Trigonal Ca7MnPt2O12 from first principles

The starting structure is that of Ca7CuPt2O12 (C2), with Cu replaced by Mn.

Method
VASP relaxed the atoms and the lattice in PBE+U, with PBE PAW potentials (O, Ca_pv, Mn_pv, Pt), a 520 eV cutoff, Gaussian smearing of 0.05 eV, U = 3.9 eV on Mn d and 4×4×4 k-points along the computed cell's own vectors. r2SCAN was run once at that geometry, with no U, from the same starting spins. The spins are collinear and spin–orbit coupling is left out, so no moment has an orbital part. An atom's moment is the part within a sphere round it, so the atoms' moments needn't add up to the cell's. In a test, such moments on V to Ni lay typically 0.2 to 0.4 μB from measured ordered moments.

Computing times, on virtual CPUs of a shared Intel Xeon server
Method | k-points | Work | Runs | Total CPU time
PBE+U (VASP) | 4×4×4 | 1 cell of 22 atoms, relaxed | 2 | 29 min
r2SCAN (VASP) | 4×4×4 | 1 cell of 22 atoms, fixed geometry | 1 | 46 min
A total includes any relaxation, mostly from another method's geometry, and further runs for band edges, spin states, other properties or references, whose cells and meshes can differ.

The PBE+U formation energy is against the pure elements, each relaxed by the same method but with no U on Mn. It includes the fitted corrections of Wang et al. (2021) that the Materials Project uses: −0.687 eV for each O and −1.668 eV for each Mn. In a test on known compounds, such values lay typically 0.05 eV per atom from measured enthalpies, and over 0.18 in one case of ten. It doesn't show whether the crystal is stable against other compounds.

Structure
The crystal is trigonal (R32). Its 22-atom cell in extended XYZ format, in Å:
22
Lattice="4.6138 -4.6876 -0.0105 4.6138 4.6876 -0.0105 -0.1339 0 6.5759" pbc="T T T"
O 6.708 -1.763 2.953
O 5.181 1.282 1.987
O 2.386 -1.763 3.602
O 6.713 1.751 6.252
O 2.381 1.751 0.303
O 4.021 -1.32 1.333
O 1.052 0.724 4.41
O 3.913 1.282 4.568
O 5.072 -1.32 5.222
O 1.163 -0.704 1.172
O 7.931 -0.704 5.383
O 8.042 0.724 2.145
Ca 4.614 -3.623 -0.01
Ca 6.208 0.632 4.167
Ca 2.845 -0.669 5.638
Ca 4.547 3.666 3.277
Ca 2.885 0.632 2.388
Ca 4.614 2.339 -0.01
Ca 6.249 -0.669 0.917
Mn 4.547 -2.349 3.277
Pt 6.808 -2.349 4.907
Pt 2.286 -2.349 1.648

Spin moments in μB, in the same order of atoms:
PBE+U: 0.02 0.00 0.02 0.00 0.00 0.02 0.02 0.00 0.02 0.00 0.00 0.02 0.00 0.00 0.00 0.00 0.00 0.00 0.00 4.58 0.01 0.01
r2SCAN: 0.04 0.00 0.04 0.00 0.00 0.04 0.04 0.00 0.04 0.00 0.00 0.04 0.00 0.00 0.01 0.01 0.00 0.00 0.01 4.49 0.01 0.01

Results
Property | Method and value
Net spin moment of the 22-atom cell | PBE+U gives 5.00 μB, r2SCAN gives 5.00 μB
Formation energy | PBE+U gives −2.619 eV/atom
Volume | PBE+U gives 12.93 Å³ per atom

In PBE+U the state given has parallel spins, and a gap at the computed k-points. Its spins started with sizes of 5 μB on Mn. The crystal was relaxed from a start with parallel spins. No other order was tried, so the true one is left open. The relaxation kept the symmetry of the atoms and their starting spins. Any distortions of under 0.02 Å were then averaged out. The crystal started in the space group C2 and ended in R32.